Relaxed structures: GeS

The crystal structure of GeS was changed from Pnma to Cmcm or rocksalt. The composition was held, and the atoms and the lattice relaxed within each structure's symmetry.

GeS (Cmcm), unstable to distortion according to a learned potential, relaxed in rVV10:
{"group": "Cmcm", "cell": {"a": 3.934, "b": 11.067, "c": 3.948}, "sites": [["Ge", "4c", 0, 0.137, 0.75], ["S", "4c", 0, 0.3544, 0.75]]}
